Relaxed structures: HfZrO4

One point defect at a time was put into HfZrO4: O vacancy (next to 2 Hf and 1 Zr); Zr vacancy. The perfect cell has 24 atoms. Its lattice was held, and the atoms relaxed.

A neutral O vacancy (next to 2 Hf and 1 Zr) in HfZrO4 (Cmmm), 24-atom cell, relaxed in PBE (Quantum ESPRESSO):
{"group": "Imm2", "cell": {"a": 6.909, "b": 13.007, "c": 6.92}, "sites": [["Hf", "4d", 0, 0.1258, 0.4992], ["Hf", "4d", 0, 0.3755, 0.5006], ["O", "2a", 0, 0, 0.3168], ["O", "2b", 0, 0.5, 0.3071], ["O", "2b", 0, 0.5, 0.6951], ["O", "4d", 0, 0.2506, 0.3063], ["O", "4d", 0, 0.2517, 0.694], ["O", "8e", 0.1945, 0.1234, 0.9977], ["O", "8e", 0.1961, 0.3742, 0.0011], ["Zr", "2a", 0, 0, 0.9901], ["Zr", "2b", 0, 0.5, 0.0031], ["Zr", "4d", 0, 0.2498, 0.9989]]}

A neutral Zr vacancy in HfZrO4 (Cmmm), 24-atom cell, spin-polarized, relaxed in PBE (Quantum ESPRESSO):
{"group": "Immm", "cell": {"a": 6.909, "b": 6.92, "c": 13.007}, "sites": [["Hf", "4j", 0, 0.5, 0.1207], ["Hf", "4j", 0, 0.5, 0.368], ["O", "4g", 0, 0.305, 0], ["O", "4h", 0, 0.3302, 0.5], ["O", "8l", 0, 0.305, 0.2467], ["O", "8m", 0.1977, 0, 0.1233], ["O", "8m", 0.2073, 0, 0.3613], ["Zr", "2a", 0, 0, 0], ["Zr", "4i", 0, 0, 0.256]]}
